Relaxed structures: AuInSn

Films of AuInSn with (110) faces were cut to different thicknesses. Each has the bulk's composition, and bare surfaces. The in-plane lattice was held at the bulk's, and all atoms relaxed.

AuInSn (F-43m), relaxed in LDA (SIESTA):
{"group": "F-43m", "cell": {"a": 6.562}, "sites": [["Au", "4a", 0, 0, 0], ["In", "4c", 0.25, 0.25, 0.25], ["Sn", "4d", 0.25, 0.25, 0.75]]}

The (110) surface of AuInSn (F-43m), 4.7 Å film, relaxed in r2SCAN (our DFT code):
6
Lattice="6.6379 0 0 0 4.6937 0 0 0 15.3342" pbc="T T F"
Sn 1.683 0 6.417
In 4.956 0 6.45
Au 3.317 2.347 6.631
Au 6.636 0 8.703
In 1.637 2.347 8.884
Sn 5.002 2.347 8.917

The (110) surface of AuInSn (F-43m), 4.7 Å film, relaxed in PBEsol (our DFT code):
6
Lattice="6.6018 0 0 0 4.6682 0 0 0 15.3342" pbc="T T F"
Sn 1.68 0 6.433
In 4.926 0 6.458
Au 3.297 2.334 6.626
Au 6.598 0 8.709
In 1.625 2.334 8.876
Sn 4.981 2.334 8.901

The (110) surface of AuInSn (F-43m), 4.7 Å film, relaxed in LDA (SIESTA):
6
Lattice="6.5621 0 0 0 4.6401 0 0 0 15.3342" pbc="T T F"
Sn 1.644 0 6.421
In 4.917 0 6.466
Au 3.282 2.32 6.592
Au 0.001 0 8.742
In 1.636 2.32 8.868
Sn 4.925 2.32 8.913

The (110) surface of AuInSn (F-43m), 7.0 Å film, relaxed in r2SCAN (our DFT code):
9
Lattice="6.6379 0 0 0 4.6937 0 0 0 17.6683" pbc="T T F"
Sn 1.67 0 6.363
In 4.975 0 6.415
Au 3.293 2.347 6.662
Au 0.053 0 8.834
In 1.575 2.347 8.834
Sn 5.051 2.347 8.834
Au 3.293 2.347 11.006
Sn 1.67 0 11.305
In 4.975 0 11.253

The (110) surface of AuInSn (F-43m), 7.0 Å film, relaxed in PBEsol (our DFT code):
9
Lattice="6.6018 0 0 0 4.6682 0 0 0 17.6683" pbc="T T F"
Sn 1.668 0 6.411
In 4.945 0 6.428
Au 3.277 2.334 6.654
Au 0.039 0 8.834
In 1.577 2.334 8.834
Sn 5.011 2.334 8.834
Au 3.277 2.334 11.014
In 4.945 0 11.241
Sn 1.668 0 11.258

The (110) surface of AuInSn (F-43m), 7.0 Å film, relaxed in LDA (SIESTA):
9
Lattice="6.5621 0 0 0 4.6401 0 0 0 17.6683" pbc="T T F"
Sn 1.636 0 6.4
In 4.921 0 6.443
Au 3.262 2.32 6.642
Au 0.043 0 8.834
In 1.583 2.32 8.834
Sn 4.985 2.32 8.834
Au 3.262 2.32 11.026
In 4.921 0 11.225
Sn 1.636 0 11.269

The (110) surface of AuInSn (F-43m), 9.3 Å film, relaxed in r2SCAN (our DFT code):
12
Lattice="6.6379 0 0 0 4.6937 0 0 0 20.0025" pbc="T T F"
In 5.01 0 6.324
Sn 1.605 0 6.469
Au 3.271 2.347 6.665
Sn 5.063 2.347 8.772
Au 0.037 0 8.939
In 1.609 2.347 8.864
In 4.927 0 11.139
Au 3.356 2.347 11.063
Sn 1.744 0 11.231
Au 6.59 0 13.338
Sn 4.923 2.347 13.534
In 1.691 2.347 13.679

The (110) surface of AuInSn (F-43m), 9.3 Å film, relaxed in PBEsol (our DFT code):
12
Lattice="6.6018 0 0 0 4.6682 0 0 0 20.0025" pbc="T T F"
In 4.975 0 6.37
Sn 1.612 0 6.491
Au 3.258 2.334 6.668
Sn 5.025 2.334 8.787
Au 0.031 0 8.929
In 1.604 2.334 8.87
In 4.905 0 11.132
Au 3.332 2.334 11.074
Sn 1.724 0 11.215
Au 6.559 0 13.335
Sn 4.912 2.334 13.511
In 1.674 2.334 13.632

The (110) surface of AuInSn (F-43m), 9.3 Å film, relaxed in LDA (SIESTA):
12
Lattice="6.5621 0 0 0 4.6401 0 0 0 20.0025" pbc="T T F"
In 4.954 0 6.397
Sn 1.587 0 6.497
Au 3.249 2.32 6.661
Sn 4.991 2.32 8.798
Au 0.025 0 8.926
In 1.6 2.32 8.865
In 4.881 0 11.137
Au 3.306 2.32 11.076
Sn 1.71 0 11.205
Au 6.53 0 13.342
Sn 4.868 2.32 13.506
In 1.673 2.32 13.606

The (110) surface of AuInSn (F-43m), 11.7 Å film, relaxed in r2SCAN (our DFT code):
15
Lattice="6.6379 0 0 0 4.6937 0 0 0 22.3367" pbc="T T F"
In 5.005 0 6.303
Sn 1.602 0 6.417
Au 3.29 2.347 6.648
In 1.62 2.347 8.835
Sn 5.021 2.347 8.821
Au 0.02 0 8.89
Sn 1.706 0 11.168
In 4.985 0 11.168
Au 3.34 2.347 11.168
Au 0.02 0 13.447
In 1.62 2.347 13.502
Sn 5.021 2.347 13.516
Au 3.29 2.347 15.689
Sn 1.602 0 15.92
In 5.005 0 16.033

The (110) surface of AuInSn (F-43m), 11.7 Å film, relaxed in PBEsol (our DFT code):
15
Lattice="6.6018 0 0 0 4.6682 0 0 0 22.3367" pbc="T T F"
In 4.969 0 6.361
Sn 1.611 0 6.45
Au 3.271 2.334 6.657
Sn 4.987 2.334 8.837
Au 0.016 0 8.892
In 1.617 2.334 8.854
Sn 1.694 0 11.168
In 4.956 0 11.168
Au 3.322 2.334 11.168
Au 0.016 0 13.444
In 1.617 2.334 13.483
Sn 4.987 2.334 13.499
Au 3.271 2.334 15.679
Sn 1.611 0 15.887
In 4.969 0 15.975

The (110) surface of AuInSn (F-43m), 11.7 Å film, relaxed in LDA (SIESTA):
15
Lattice="6.5621 0 0 0 4.6401 0 0 0 22.3367" pbc="T T F"
In 4.951 0 6.394
Sn 1.584 0 6.457
Au 3.26 2.32 6.658
Au 0.014 0 8.896
In 1.613 2.32 8.858
Sn 4.955 2.32 8.851
Sn 1.68 0 11.168
In 4.924 0 11.168
Au 3.295 2.32 11.168
Au 0.014 0 13.441
In 1.613 2.32 13.479
Sn 4.955 2.32 13.486
Au 3.26 2.32 15.678
Sn 1.584 0 15.88
In 4.951 0 15.943
